Computed properties of TaPd7 (C2/m)

TaPd7 was built from TaPt7 (C2/m) by replacing Pt by Pd.

Structure relaxed by r2SCAN in the program VASP. Also run on that structure: the hybrid HSE06 (VASP). Relaxed separately: PBEsol (VASP) and the machine-learned potential SevenNet-l3i5.

Computing times, on virtual CPUs of a shared Intel Xeon server
Method | k-points | One run
r2SCAN (VASP) | 10×10×5 | not given
PBEsol (VASP) | 10×10×5 | not given
r2SCAN-L (VASP) | 10×10×5 | not given
SCAN (VASP) | 10×10×5 | not given
HSE06 (VASP) | 8×8×4 | not given
SevenNet-l3i5 | n/a | under 1 s on 1 CPU
PBEsol+DMFT (w2dynamics) | 10×10×10 | 22 min on 16 CPUs
One run is the wall time to compute the 8-atom cell from scratch, at fixed geometry with those k-points, plus any analysis of its bands, orbitals and charges, which differs between methods. HSE06 (VASP) takes its exact exchange from every second k-point along each axis. DMFT's k-points and times are for primitive cells, which can have fewer atoms, and one run covers its bands and all the iterations of its loop.

Optical values are for the mean permittivity over polarisations, from direct transitions, broadened by 0.1 eV or more, and lack excitons, local fields and phonons. They have a k-mesh of their own (14×14×8), which can leave them a few per cent off. Free electrons have Gaussian fillings of 0.2 eV here, and an assumed damping of 0.1 eV. In tests on known metals, the reflectance of orange or red light was typically 5 points off, but up to 30 in coloured ones such as copper and gold. In tests on known crystals, the index and extinction at 193 nm were typically 0.1 off, and at times 0.6. HSE06 tends to make a metal's bands too wide and its moments too large, so a GGA is often nearer to measurement. The density of states is a broadened average over interpolated bands, and can be 20% or more from the value at the Fermi level itself.

data_TaPd7
_symmetry_space_group_name_H-M 'C2/m'
_symmetry_Int_Tables_number 12
_cell_length_a 8.81
_cell_length_b 3.931
_cell_length_c 7.818
_cell_angle_alpha 90
_cell_angle_beta 116.54
_cell_angle_gamma 90
loop_
_atom_site_label
_atom_site_fract_x
_atom_site_fract_y
_atom_site_fract_z
Ta1 0 0 0
Pd1 0 0 0.5
Pd2 0.7498 0 0.1243
Pd3 0.2479 0 0.3703
Pd4 0.5003 0 0.243

Property | Method and value
Formation energy (eV/atom) | r2SCAN gives −0.324, PBEsol gives −0.330, SevenNet-l3i5 gives −0.315
Volume per atom (Å³) | r2SCAN gives 15.14, PBEsol gives 14.75, SevenNet-l3i5 gives 15.70
Reflectance at 589 nm (%) | r2SCAN gives 64.3, PBEsol gives 65.0
Refractive index at 589 nm | r2SCAN gives 3.53, PBEsol gives 3.44
Extinction coefficient at 193 nm | r2SCAN gives 1.90, PBEsol gives 1.89
Bulk modulus (GPa) | SevenNet-l3i5 gives 183
Density of states at E_F (states/eV per atom) | r2SCAN gives 0.59, HSE06 gives 0.35, PBEsol gives 0.66

It has no band gap in r2SCAN, and the states at the Fermi level are mainly Pd d. It has none in HSE06 either. Dynamical mean-field theory (PBEsol+DMFT in w2dynamics; U = 5.1 eV and J = 0.7 eV on Pd d) describes the paramagnet at 600 K. Such results depend on U and J. The paramagnet is a Fermi liquid. It has a mass enhancement of 1.0 and no large unscreened d moment.

At 0 K, SevenNet-l3i5 finds no imaginary vibration in a supercell of 64 atoms.